Relaxed structures from a DFT study of interstitial B in ZrO2 (P21/c)

They can include metastable forms and reference structures, such as a clean host or a free molecule. Learned potentials proposed many of the starting structures, and made any amorphous part.

A periodic cell (BO48Zr24, charge +3), relaxed in r2SCAN:
73
Lattice="6.0144 -5.2253 -5.2696 6.0144 5.2253 -5.2696 3.4302 0 10.5104" pbc="T T T"
O 8.521 0.887 -7.079
Zr 10.243 -0.169 -6.793
Zr 7.334 2.402 -6.364
O 8.853 -1.631 -5.849
O 10.917 1.279 -5.393
O 11.389 -1.271 -5.201
O 6.227 3.943 -5.154
O 6.554 -1.319 -5.053
B 7.923 -1.706 -4.653
O 8.006 -3.172 -4.379
O 8.067 1.791 -4.418
Zr 9.84 2.83 -4.175
Zr 10.104 -2.502 -4.118
Zr 12.091 0.254 -3.766
Zr 6.821 0.386 -3.664
O 8.529 -0.954 -3.584
O 10.486 1.32 -2.768
O 5.316 -3.897 -2.748
O 5.3 1.411 -2.696
O 10.946 -1.352 -2.554
O 5.809 -1.323 -2.528
O 5.833 3.934 -2.536
O 7.673 -4.353 -1.852
O 12.841 0.896 -1.869
O 2.513 0.862 -1.819
O 7.693 0.894 -1.837
Zr 14.531 -0.261 -1.571
Zr 4.24 -0.257 -1.521
Zr 9.435 -0.19 -1.518
Zr 6.494 -2.823 -1.136
Zr 6.515 2.43 -1.109
O 8.228 -1.723 -0.878
O 3.058 -1.757 -0.83
O 8.234 3.484 -0.848
O 4.897 1.27 -0.108
O 10.086 1.263 -0.14
O 5.393 -1.274 0.09
O 10.552 -1.262 0.076
O 7.239 -3.478 0.765
O 12.42 1.712 0.795
O 7.21 1.754 0.797
Zr 8.97 -2.403 1.022
Zr 8.968 2.823 1.082
Zr 0.888 0.188 1.543
Zr 6.092 0.158 1.502
Zr 11.2 0.213 1.514
O 2.676 -0.776 1.735
O 7.805 -0.875 1.772
O 7.754 4.314 1.802
O 12.871 -0.95 1.908
O 9.595 -3.947 2.408
O 4.536 1.302 2.53
O 9.632 1.328 2.49
O 4.977 -1.368 2.728
O 10.089 -1.386 2.694
O 10.104 3.863 2.716
O 6.832 0.862 3.424
Zr 3.39 -0.219 3.713
Zr 8.529 -0.18 3.668
Zr 10.666 -2.963 3.916
Zr 5.657 -2.83 4.141
Zr 5.635 2.374 4.174
O 7.495 -1.761 4.458
O 7.316 3.511 4.469
O 9.257 -3.972 5.094
O 4.052 1.254 5.107
O 9.169 1.23 5.159
O 4.551 -1.295 5.348
O 6.364 1.719 6.065
Zr 8.09 -2.422 6.377
Zr 8.071 2.859 6.356
Zr 5.196 0.161 6.725
O 6.935 -0.887 7.059

A periodic cell (BO48Zr24, charge +1), relaxed in r2SCAN:
73
Lattice="6.0144 -5.2253 -5.2696 6.0144 5.2253 -5.2696 3.4302 0 10.5104" pbc="T T T"
O 8.448 0.77 -7.05
Zr 10.186 -0.23 -6.757
Zr 7.351 2.38 -6.384
O 9.046 -1.784 -6.029
O 10.933 1.27 -5.387
O 6.269 -1.29 -5.169
O 11.418 -1.235 -5.164
O 6.228 3.961 -5.144
O 8.101 1.778 -4.442
Zr 9.892 2.817 -4.281
Zr 9.944 -2.338 -4.171
Zr 6.914 0.211 -3.752
Zr 12.106 0.251 -3.758
Zr 6.62 -5.018 -3.661
O 8.641 -0.943 -3.476
O 5.368 1.353 -2.759
O 10.522 1.363 -2.794
O 5.219 -3.849 -2.714
O 5.848 -1.338 -2.552
O 11.012 -1.335 -2.549
O 5.788 3.896 -2.505
O 7.635 -4.339 -1.897
O 7.708 0.865 -1.858
O 2.506 0.902 -1.831
O 12.841 0.901 -1.833
Zr 9.424 -0.219 -1.56
Zr 14.55 -0.223 -1.556
Zr 4.228 -0.196 -1.441
Zr 6.493 -2.795 -1.137
Zr 6.546 2.383 -1.146
O 3.163 -1.948 -0.985
O 8.261 -1.749 -0.855
O 8.236 3.527 -0.862
O 10.068 1.278 -0.162
O 5.028 1.37 -0.14
O 5.548 -1.313 0.074
O 10.562 -1.261 0.085
B 3.041 0.099 0.739
O 2.306 1.32 0.744
O 7.275 -3.5 0.768
O 7.288 1.733 0.783
O 12.372 1.76 0.799
Zr 8.971 -2.378 1.069
Zr 8.986 2.83 1.085
Zr 6.051 0.216 1.484
Zr 11.215 0.218 1.484
O 2.535 -0.791 1.704
O 7.78 -0.88 1.795
O 12.956 -0.868 1.795
O 7.803 4.35 1.809
O 9.617 -3.879 2.505
O 9.635 1.345 2.48
O 4.454 1.353 2.49
O 10.111 -1.365 2.711
O 4.869 -1.315 2.702
O 10.125 3.885 2.741
O 6.795 0.875 3.409
Zr 8.536 -0.212 3.7
Zr 3.39 -0.165 3.774
Zr 5.606 -2.813 4.127
Zr 10.736 -2.826 4.089
Zr 5.639 2.398 4.138
O 7.334 -1.707 4.434
O 7.358 3.478 4.421
O 4.046 1.271 5.135
O 9.193 1.254 5.126
O 9.23 -3.926 5.176
O 4.537 -1.256 5.361
O 6.358 1.748 6.053
Zr 8.089 2.788 6.342
Zr 8.056 -2.321 6.361
Zr 5.189 0.217 6.789
O 6.921 -0.822 7.07

A periodic cell (BO48Zr24, charge -1), relaxed in r2SCAN:
73
Lattice="6.0144 -5.2253 -5.2696 6.0144 5.2253 -5.2696 3.4302 0 10.5104" pbc="T T T"
O 8.606 1.034 -7.185
Zr 10.258 -0.129 -6.691
Zr 7.293 -2.892 -6.354
Zr 7.35 2.408 -6.342
O 8.926 -1.647 -5.905
O 11.04 1.387 -5.41
O 11.616 -1.371 -5.241
O 6.188 -1.312 -5.15
O 6.216 3.996 -5.172
B 8.923 -0.522 -4.834
O 8.14 -3.54 -4.488
O 7.94 2.04 -4.303
Zr 9.984 -2.497 -4.207
Zr 9.809 2.837 -4.171
Zr 6.918 0.233 -3.79
Zr 11.995 0.179 -3.819
O 8.547 -1.043 -3.503
O 5.38 -3.868 -2.757
O 10.44 1.309 -2.784
O 5.304 1.381 -2.746
O 10.98 -1.352 -2.553
O 5.813 -1.328 -2.525
O 5.865 3.905 -2.546
O 7.695 0.797 -1.856
O 12.805 0.87 -1.907
O 7.706 -4.36 -1.82
O 2.548 0.916 -1.839
Zr 14.522 -0.234 -1.582
Zr 4.275 -0.226 -1.532
Zr 9.434 -0.224 -1.521
Zr 6.532 2.387 -1.187
Zr 6.537 -2.812 -1.139
O 8.302 3.421 -0.887
O 3.072 -1.711 -0.805
O 8.263 -1.74 -0.829
O 4.958 1.239 -0.134
O 10.086 1.234 -0.141
O 5.427 -1.253 0.096
O 10.571 -1.288 0.103
O 12.44 1.652 0.72
O 7.29 -3.522 0.79
O 7.286 1.683 0.761
Zr 8.981 -2.425 1.089
Zr 8.974 2.813 1.079
Zr 0.924 0.211 1.53
Zr 6.106 0.182 1.506
Zr 11.233 0.205 1.527
O 7.813 -0.908 1.808
O 2.721 -0.781 1.797
O 7.767 4.296 1.79
O 12.886 -0.968 1.927
O 9.632 -3.913 2.495
O 4.558 1.307 2.535
O 9.649 1.314 2.484
O 4.992 -1.378 2.729
O 10.105 3.869 2.74
O 10.132 -1.371 2.752
O 6.865 0.888 3.418
Zr 3.417 -0.23 3.722
Zr 8.563 -0.235 3.729
Zr 5.636 -2.861 4.122
Zr 5.649 2.37 4.159
O 7.328 -1.736 4.429
O 7.316 3.53 4.475
O 9.185 -3.964 5.114
O 4.074 1.255 5.139
O 9.19 1.271 5.099
O 4.554 -1.287 5.381
O 6.407 1.698 6.044
Zr 8.095 -2.408 6.356
Zr 8.12 2.865 6.382
Zr 5.209 0.21 6.777
O 6.9 -0.917 7.082

A periodic cell (BO48Zr24, atomic moments summing to 0.7 μB), relaxed in r2SCAN:
73
Lattice="6.0144 -5.2253 -5.2696 6.0144 5.2253 -5.2696 3.4302 0 10.5104" pbc="T T T"
O 8.584 1.017 -7.178
Zr 10.278 -0.104 -6.735
Zr 7.284 -2.89 -6.36
Zr 7.343 2.406 -6.349
O 8.932 -1.649 -5.912
O 11.069 1.38 -5.4
O 11.518 -1.356 -5.193
O 6.229 3.977 -5.16
O 6.202 -1.298 -5.147
B 8.918 -0.516 -4.957
O 8.142 -3.52 -4.451
O 7.994 1.925 -4.347
Zr 9.967 -2.568 -4.158
Zr 9.833 2.825 -4.178
Zr 12.052 0.204 -3.808
Zr 6.845 0.263 -3.765
O 8.604 -0.92 -3.611
O 5.388 -3.858 -2.757
O 10.465 1.3 -2.79
O 5.3 1.373 -2.738
O 10.94 -1.382 -2.562
O 5.822 -1.319 -2.528
O 5.868 3.894 -2.532
O 12.813 0.862 -1.894
O 7.706 -4.372 -1.816
O 7.676 0.814 -1.848
O 2.542 0.914 -1.821
Zr 14.535 -0.236 -1.57
Zr 4.257 -0.236 -1.527
Zr 9.436 -0.197 -1.531
Zr 6.517 2.4 -1.151
Zr 6.551 -2.807 -1.142
O 8.282 -1.743 -0.867
O 8.271 3.433 -0.857
O 3.066 -1.717 -0.8
O 10.075 1.245 -0.142
O 4.929 1.251 -0.118
O 10.578 -1.275 0.095
O 5.426 -1.25 0.094
O 12.433 1.669 0.731
O 7.312 -3.513 0.789
O 7.264 1.7 0.781
Zr 9.008 -2.42 1.077
Zr 8.977 2.811 1.09
Zr 0.926 0.196 1.54
Zr 6.123 0.166 1.512
Zr 11.228 0.211 1.523
O 7.827 -0.905 1.797
O 2.698 -0.829 1.808
O 7.773 4.308 1.795
O 12.897 -0.941 1.898
O 9.634 -3.909 2.495
O 4.543 1.279 2.532
O 9.638 1.318 2.493
O 4.991 -1.386 2.728
O 10.139 -1.373 2.748
O 10.108 3.872 2.738
O 6.851 0.872 3.427
Zr 3.412 -0.249 3.732
Zr 8.561 -0.235 3.725
Zr 5.643 -2.858 4.128
Zr 5.652 2.373 4.162
O 7.342 -1.744 4.426
O 7.326 3.519 4.465
O 9.2 -3.97 5.122
O 4.077 1.253 5.136
O 9.176 1.274 5.116
O 4.55 -1.289 5.379
O 6.397 1.71 6.055
Zr 8.098 -2.407 6.353
Zr 8.104 2.871 6.379
Zr 5.207 0.208 6.779
O 6.908 -0.909 7.084

A periodic cell (BO48Zr24, charge +2, atomic moments summing to 0.7 μB), relaxed in r2SCAN:
73
Lattice="6.0144 -5.2253 -5.2696 6.0144 5.2253 -5.2696 3.4302 0 10.5104" pbc="T T T"
O 8.481 0.831 -7.059
Zr 10.182 -0.235 -6.77
Zr 7.342 2.398 -6.374
O 9.048 -1.763 -6.027
O 10.932 1.268 -5.387
O 6.274 -1.291 -5.168
O 11.428 -1.243 -5.168
O 6.228 3.956 -5.137
O 8.276 -3.798 -4.538
O 8.104 1.772 -4.417
Zr 9.957 -2.309 -4.158
Zr 9.907 2.714 -4.233
Zr 6.611 -5.039 -3.653
Zr 6.919 0.204 -3.747
Zr 12.133 0.226 -3.75
O 8.642 -0.94 -3.46
O 5.362 1.342 -2.757
O 10.524 1.31 -2.775
O 5.231 -3.856 -2.72
O 5.84 -1.349 -2.545
O 11.016 -1.345 -2.542
O 5.797 3.883 -2.511
O 7.641 -4.356 -1.915
O 2.519 0.909 -1.841
O 7.693 0.853 -1.84
O 12.853 0.893 -1.84
Zr 14.557 -0.228 -1.551
Zr 4.25 -0.209 -1.526
Zr 9.42 -0.225 -1.544
Zr 6.502 -2.808 -1.126
Zr 6.533 2.372 -1.133
O 3.098 -1.819 -0.873
O 8.234 3.511 -0.9
O 8.236 -1.748 -0.841
O 10.068 1.275 -0.15
O 4.965 1.316 -0.124
O 5.435 -1.282 0.096
O 10.555 -1.266 0.086
B 2.988 0.268 0.693
O 7.263 -3.495 0.769
O 7.267 1.741 0.782
O 12.383 1.748 0.787
Zr 8.979 -2.385 1.073
Zr 8.996 2.821 1.079
Zr 6.091 0.212 1.501
Zr 11.211 0.223 1.489
O 2.666 -0.716 1.582
O 7.788 -0.886 1.8
O 12.95 -0.874 1.802
O 7.816 4.342 1.802
O 9.621 -3.878 2.502
O 4.449 1.331 2.468
O 9.63 1.345 2.483
O 4.862 -1.355 2.709
O 10.119 -1.351 2.71
O 10.126 3.884 2.738
O 6.793 0.863 3.417
Zr 8.547 -0.211 3.71
Zr 3.407 -0.173 3.771
Zr 5.619 -2.826 4.134
Zr 10.739 -2.813 4.075
Zr 5.642 2.394 4.141
O 7.343 -1.715 4.428
O 7.359 3.473 4.423
O 4.042 1.267 5.129
O 9.205 1.256 5.132
O 9.239 -3.936 5.174
O 4.534 -1.261 5.361
O 6.358 1.738 6.051
Zr 8.068 -2.344 6.338
Zr 8.081 2.784 6.341
Zr 5.184 0.211 6.784
O 6.918 -0.847 7.063

A periodic cell (BO48Zr24, charge +3), relaxed in r2SCAN:
73
Lattice="6.0144 -5.2253 -5.2696 6.0144 5.2253 -5.2696 3.4302 0 10.5104" pbc="T T T"
O 8.496 0.846 -7.05
Zr 10.249 -0.186 -6.825
Zr 7.376 -2.819 -6.422
Zr 7.334 2.4 -6.355
O 9.087 -1.717 -6.066
O 10.938 1.261 -5.372
O 6.286 -1.271 -5.168
O 11.447 -1.265 -5.205
O 6.257 3.961 -5.152
O 8.28 -3.586 -4.379
O 8.053 1.863 -4.349
Zr 9.884 -2.126 -4.164
Zr 9.897 2.735 -4.218
Zr 6.785 -5.042 -3.728
Zr 6.874 0.238 -3.719
Zr 12.147 0.245 -3.74
O 8.662 -0.759 -3.481
O 5.328 -3.874 -2.758
O 10.531 1.325 -2.747
O 5.322 1.358 -2.651
O 5.845 -1.362 -2.568
O 5.851 3.896 -2.556
O 11.005 -1.354 -2.529
O 7.636 -4.47 -1.828
O 2.497 0.836 -1.808
O 7.639 0.818 -1.774
O 12.866 0.881 -1.841
Zr 4.226 -0.32 -1.595
Zr 14.594 -0.209 -1.56
Zr 9.41 -0.194 -1.509
Zr 6.533 -2.838 -1.128
Zr 6.557 2.428 -1.143
O 3.113 -1.849 -0.876
O 8.28 -1.792 -0.881
O 8.268 3.41 -0.949
O 10.047 1.268 -0.108
O 5.466 -1.329 0.071
O 10.57 -1.26 0.103
O 4.459 0.985 0.124
O 7.281 -3.486 0.783
O 12.402 1.728 0.784
O 7.084 1.763 0.77
Zr 9.011 -2.407 1.074
Zr 8.962 2.785 1.106
B 3.407 0.732 1.158
O 2.857 -0.56 1.495
Zr 6.116 0.117 1.537
Zr 11.215 0.222 1.519
O 7.832 -0.865 1.776
O 12.955 -0.861 1.799
O 7.814 4.333 1.785
O 4.211 1.275 2.362
O 9.638 -3.889 2.49
O 9.596 1.336 2.514
O 4.905 -1.352 2.735
O 10.12 -1.36 2.73
O 10.12 3.858 2.733
O 6.71 0.844 3.422
Zr 8.555 -0.223 3.736
Zr 3.411 -0.205 3.814
Zr 5.626 -2.843 4.157
Zr 5.692 2.447 4.201
O 7.358 -1.739 4.406
O 7.389 3.484 4.446
O 4.087 1.263 5.116
O 9.297 -3.938 5.155
O 9.183 1.26 5.17
O 4.492 -1.29 5.395
O 6.371 1.764 6.096
Zr 8.115 -2.388 6.311
Zr 8.108 2.815 6.375
Zr 5.192 0.202 6.78
O 6.927 -0.877 7.019

A periodic cell (BO48Zr24, charge +3), relaxed in r2SCAN:
73
Lattice="6.0144 -5.2253 -5.2696 6.0144 5.2253 -5.2696 3.4302 0 10.5104" pbc="T T T"
O 8.526 0.826 -7.097
Zr 10.31 -0.11 -6.756
Zr 7.38 -2.772 -6.375
Zr 7.377 2.418 -6.343
O 9.127 -1.729 -6.195
O 10.965 1.285 -5.368
O 6.247 -1.235 -5.188
O 11.409 -1.226 -5.193
O 6.249 3.958 -5.199
O 8.087 -3.445 -4.456
O 8.121 1.74 -4.456
Zr 9.824 -2.408 -4.213
Zr 9.843 2.848 -4.152
Zr 12.03 0.125 -3.756
Zr 6.918 0.216 -3.745
O 8.674 -0.835 -3.485
O 5.315 -3.848 -2.728
O 10.615 1.331 -2.703
O 5.361 1.358 -2.74
O 10.974 -1.411 -2.62
O 5.668 3.909 -2.57
O 5.859 -1.342 -2.513
O 7.628 -4.328 -1.804
O 2.491 0.855 -1.797
O 7.682 0.89 -1.813
Zr 9.414 -0.165 -1.601
Zr 4.25 -0.195 -1.535
O 12.667 0.492 -1.19
Zr 6.511 -2.772 -1.094
Zr 6.467 2.406 -1.118
O 3.105 -1.756 -0.829
O 8.37 -1.755 -0.773
O 8.158 3.528 -0.796
B 12.486 -0.67 -0.285
O 11.002 -1.043 -0.125
O 4.905 1.281 -0.133
O 9.959 1.308 -0.064
O 5.411 -1.259 0.113
O 7.168 1.817 0.857
O 7.185 -3.43 0.976
O 12.225 2.004 0.972
Zr 8.884 -2.433 1.14
O 12.975 -0.591 1.129
Zr 8.909 2.882 1.105
Zr 0.88 0.246 1.531
Zr 6.049 0.208 1.507
Zr 11.079 0.378 1.573
O 2.58 -0.886 1.818
O 7.815 -0.804 1.787
O 7.809 4.482 1.869
O 9.626 -3.868 2.545
O 4.431 1.305 2.485
O 10.136 -1.306 2.643
O 9.559 1.414 2.584
O 4.926 -1.347 2.745
O 10.159 3.897 2.709
O 6.759 0.804 3.492
Zr 3.337 -0.219 3.718
Zr 8.529 -0.219 3.726
Zr 8.724 5.073 3.723
Zr 5.526 2.269 4.066
Zr 5.571 -2.752 4.25
O 7.401 -1.878 4.341
O 7.28 3.482 4.369
O 9.222 -3.927 5.159
O 4.019 1.307 5.163
O 9.178 1.307 5.162
O 4.5 -1.231 5.344
O 6.337 1.828 6.085
Zr 8.137 2.754 6.336
Zr 8.093 -2.389 6.359
Zr 5.237 0.234 6.778
O 7.015 -0.748 6.995

A periodic cell (BO48Zr24, charge +1), relaxed in r2SCAN:
73
Lattice="6.0144 -5.2253 -5.2696 6.0144 5.2253 -5.2696 3.4302 0 10.5104" pbc="T T T"
O 8.504 0.859 -7.065
Zr 10.232 -0.188 -6.773
Zr 7.349 2.395 -6.349
O 9.031 -1.719 -6.034
O 10.934 1.302 -5.394
O 6.264 -1.271 -5.173
O 11.417 -1.205 -5.173
O 6.241 3.973 -5.126
O 8.097 1.789 -4.431
Zr 9.905 -2.298 -4.227
Zr 6.921 0.229 -3.764
Zr 12.109 0.263 -3.761
Zr 6.728 -5.013 -3.686
O 8.634 -0.929 -3.47
O 10.534 1.327 -2.776
O 5.382 1.352 -2.765
O 5.274 -3.856 -2.745
O 5.836 -1.326 -2.551
O 10.984 -1.455 -2.549
O 5.816 3.906 -2.508
O 7.719 0.863 -1.853
O 7.649 -4.361 -1.848
O 2.537 0.925 -1.837
O 12.862 0.909 -1.836
Zr 9.429 -0.226 -1.558
Zr 14.576 -0.2 -1.548
Zr 4.254 -0.186 -1.436
Zr 6.505 -2.814 -1.153
Zr 6.554 2.379 -1.151
O 3.1 -1.795 -0.862
O 8.272 -1.75 -0.847
O 8.224 3.504 -0.793
O 5.011 1.398 -0.195
O 10.068 1.271 -0.137
O 5.607 -1.347 0.035
O 10.571 -1.247 0.107
O 2.369 1.317 0.73
O 7.298 -3.528 0.766
O 7.259 1.71 0.783
O 12.405 1.735 0.794
Zr 3.886 -2.318 1.016
Zr 8.968 -2.367 1.072
Zr 8.957 2.806 1.126
B 3.336 0.276 1.201
Zr 5.994 0.169 1.43
Zr 11.22 0.235 1.51
O 7.756 -0.9 1.812
O 12.939 -0.882 1.829
O 7.788 4.331 1.848
O 2.57 -0.802 1.854
O 4.162 1.104 2.239
O 9.637 -3.876 2.495
O 9.625 1.338 2.506
O 10.092 -1.346 2.726
O 4.907 -1.348 2.76
O 10.124 3.891 2.768
O 6.681 0.895 3.371
Zr 8.492 -0.202 3.693
Zr 3.383 -0.226 3.861
Zr 5.61 -2.838 4.148
Zr 10.753 -2.817 4.081
Zr 5.702 2.444 4.224
O 7.315 -1.681 4.461
O 7.371 3.522 4.479
O 4.091 1.288 5.111
O 9.176 1.272 5.119
O 9.274 -3.91 5.163
O 4.528 -1.278 5.416
O 6.403 1.744 6.086
Zr 8.081 -2.321 6.359
Zr 8.125 2.82 6.387
Zr 5.21 0.212 6.8
O 6.917 -0.854 7.109

A periodic cell (BO48Zr24, charge +1), relaxed in r2SCAN:
73
Lattice="6.0144 -5.2253 -5.2696 6.0144 5.2253 -5.2696 3.4302 0 10.5104" pbc="T T T"
O 8.556 0.913 -7.101
Zr 10.277 -0.193 -6.711
Zr 7.356 -2.841 -6.359
O 9.134 -1.827 -6.154
O 11.037 1.392 -5.455
O 11.618 -1.342 -5.229
O 6.282 3.938 -5.168
O 6.239 -1.267 -5.129
O 8.399 1.293 -4.511
O 8.115 -3.447 -4.436
Zr 9.917 -2.353 -4.261
B 9.284 0.186 -4.201
Zr 12.013 0.179 -3.823
Zr 6.701 0.199 -3.675
O 8.584 -0.81 -3.446
O 10.314 1.217 -2.903
O 5.388 -3.88 -2.767
O 5.268 1.366 -2.735
O 5.813 -1.328 -2.507
O 10.927 -1.342 -2.525
O 5.847 3.891 -2.55
O 7.727 -4.365 -1.855
O 7.656 0.862 -1.861
O 12.754 0.877 -1.885
O 2.486 0.833 -1.793
Zr 14.528 -0.211 -1.579
Zr 4.211 -0.211 -1.496
Zr 9.417 -0.204 -1.433
Zr 6.565 -2.848 -1.15
Zr 6.516 2.41 -1.148
O 8.283 3.467 -0.853
O 3.032 -1.748 -0.756
O 8.245 -1.721 -0.816
O 4.928 1.289 -0.124
O 10.095 1.277 -0.137
O 10.558 -1.275 0.131
O 5.416 -1.216 0.1
O 7.266 -3.507 0.787
O 7.3 1.702 0.766
O 12.406 1.733 0.794
Zr 8.971 -2.418 1.112
Zr 3.925 -2.319 1.07
Zr 8.976 2.853 1.073
Zr 0.92 0.218 1.509
Zr 11.225 0.207 1.533
Zr 6.104 0.256 1.511
O 2.634 -0.943 1.801
O 7.806 -0.888 1.833
O 12.943 -0.852 1.831
O 7.768 4.327 1.805
O 9.639 -3.891 2.496
O 4.527 1.338 2.488
O 9.641 1.345 2.502
O 4.998 -1.402 2.721
O 10.11 3.868 2.721
O 10.131 -1.343 2.763
O 6.854 0.904 3.436
Zr 3.425 -0.229 3.713
Zr 8.557 -0.218 3.723
Zr 5.62 2.39 4.143
Zr 10.759 2.405 4.08
Zr 5.673 -2.819 4.175
O 7.364 -1.732 4.453
O 7.334 3.529 4.456
O 9.196 -3.968 5.12
O 4.064 1.269 5.126
O 9.286 1.302 5.171
O 4.563 -1.258 5.368
O 6.395 1.734 6.064
Zr 8.111 -2.426 6.367
Zr 8.087 2.899 6.359
Zr 5.212 0.225 6.77
O 6.934 -0.889 7.092

A periodic cell (BO48Zr24, atomic moments summing to 0.7 μB), relaxed in r2SCAN:
73
Lattice="6.0144 -5.2253 -5.2696 6.0144 5.2253 -5.2696 3.4302 0 10.5104" pbc="T T T"
O 8.537 0.913 -7.094
Zr 10.278 -0.207 -6.829
Zr 7.305 -2.832 -6.308
O 9.11 -1.797 -6.151
O 10.919 1.297 -5.413
O 6.26 -1.259 -5.198
O 11.43 -1.236 -5.187
O 6.157 3.853 -5.159
O 8.133 1.772 -4.534
O 7.99 -3.224 -4.307
Zr 9.834 -2.377 -4.194
Zr 9.872 2.82 -4.17
Zr 6.979 0.229 -3.803
Zr 12.097 0.222 -3.761
O 8.751 -0.749 -3.532
O 5.393 1.356 -2.79
O 10.517 1.365 -2.775
O 5.327 -3.876 -2.749
O 5.966 -1.365 -2.588
O 10.992 -1.343 -2.545
O 5.819 3.887 -2.544
O 7.699 -4.384 -1.862
O 7.673 0.88 -1.851
O 12.856 0.893 -1.862
O 2.602 0.771 -1.75
Zr 4.502 -0.188 -1.618
Zr 9.407 -0.213 -1.557
Zr 14.604 -0.214 -1.554
Zr 6.537 -2.888 -1.167
Zr 6.517 2.444 -1.136
O 8.249 -1.747 -0.866
O 2.829 -1.42 -0.82
O 8.244 3.493 -0.832
B 2.184 -0.109 -0.692
O 10.064 1.265 -0.152
O 4.966 1.299 -0.145
O 5.375 -1.283 0.05
O 10.555 -1.271 0.094
O 7.272 -3.51 0.764
O 7.26 1.746 0.788
O 12.364 1.76 0.798
Zr 9.001 -2.408 1.073
Zr 8.978 2.832 1.068
Zr 0.982 0.201 1.396
Zr 6.066 0.227 1.488
Zr 11.206 0.224 1.495
O 2.665 -0.931 1.827
O 7.78 -0.897 1.767
O 12.925 -0.853 1.782
O 7.809 4.352 1.797
O 9.719 -3.913 2.491
O 4.48 1.343 2.466
O 9.609 1.324 2.48
O 10.102 -1.367 2.721
O 5 -1.344 2.706
O 10.152 3.853 2.678
O 6.801 0.872 3.406
Zr 3.41 -0.216 3.692
Zr 8.521 -0.247 3.692
Zr 5.647 -2.844 4.134
Zr 10.683 2.348 4.106
Zr 5.634 2.404 4.123
O 7.341 -1.723 4.433
O 7.332 3.489 4.419
O 9.065 -3.908 5.134
O 9.19 1.233 5.107
O 4.062 1.263 5.113
O 4.554 -1.266 5.333
O 6.37 1.72 6.076
Zr 8.131 -2.421 6.347
Zr 8.075 2.846 6.355
Zr 5.218 0.172 6.709
O 6.981 -0.873 7.079

A periodic cell (BO48Zr24, charge -1), relaxed in r2SCAN:
73
Lattice="6.0144 -5.2253 -5.2696 6.0144 5.2253 -5.2696 3.4302 0 10.5104" pbc="T T T"
Zr 10.133 -0.175 -6.866
O 8.151 0.393 -6.93
Zr 7.352 -2.862 -6.359
Zr 7.43 2.314 -6.429
O 9.167 -1.864 -6.148
O 10.555 1.633 -5.719
O 6.285 -1.31 -5.169
O 11.365 -1.047 -5.173
O 6.295 3.922 -5.146
O 8.143 1.792 -4.465
O 8.151 -3.48 -4.446
Zr 9.867 -2.383 -4.209
Zr 4.59 -2.448 -3.958
Zr 9.867 2.88 -4.034
Zr 6.952 0.225 -3.828
Zr 12.181 0.137 -3.632
O 8.728 -0.834 -3.508
O 5.468 -3.963 -2.778
O 10.577 1.326 -2.804
O 5.395 1.366 -2.768
O 6.099 -1.208 -2.579
O 11.013 -1.365 -2.508
O 5.812 3.88 -2.525
O 7.742 0.963 -1.871
O 7.716 -4.299 -1.822
O 2.515 0.832 -1.794
O 12.883 0.845 -1.754
Zr 4.379 -0.228 -1.593
Zr 9.388 -0.23 -1.566
B 3.84 -2.636 -1.48
Zr 6.413 -2.745 -1.186
Zr 6.519 2.423 -1.144
O 8.188 -1.689 -0.802
O 8.221 3.536 -0.783
O 3.048 -1.631 -0.711
O 10.053 1.255 -0.168
O 4.989 1.324 -0.13
O 10.507 -1.303 0.095
O 5.407 -1.22 0.177
O 7.102 -3.516 0.765
O 7.266 1.759 0.808
O 12.312 1.708 0.877
Zr 8.903 -2.442 1.075
Zr 9.031 2.807 1.093
Zr 11.127 0.123 1.503
Zr 0.953 0.216 1.523
Zr 6.089 0.254 1.539
O 12.957 -0.821 1.743
O 7.749 -0.926 1.845
O 2.656 -0.874 1.877
O 7.841 4.3 1.87
O 9.605 -3.953 2.499
O 4.508 1.35 2.511
O 9.589 1.306 2.455
O 10.034 -1.474 2.674
O 10.185 3.834 2.729
O 4.975 -1.342 2.811
O 6.828 0.853 3.481
Zr 8.565 -0.287 3.768
Zr 3.388 -0.179 3.77
Zr 8.635 4.967 3.778
Zr 5.666 -2.842 4.189
Zr 5.657 2.381 4.173
O 7.38 3.473 4.442
O 7.35 -1.766 4.514
O 9.201 1.244 5.123
O 9.24 -3.994 5.154
O 4.055 1.275 5.165
O 4.561 -1.268 5.399
O 6.369 1.796 6.105
Zr 8.155 2.828 6.353
Zr 5.226 0.229 6.809
O 7.03 -0.727 7.008
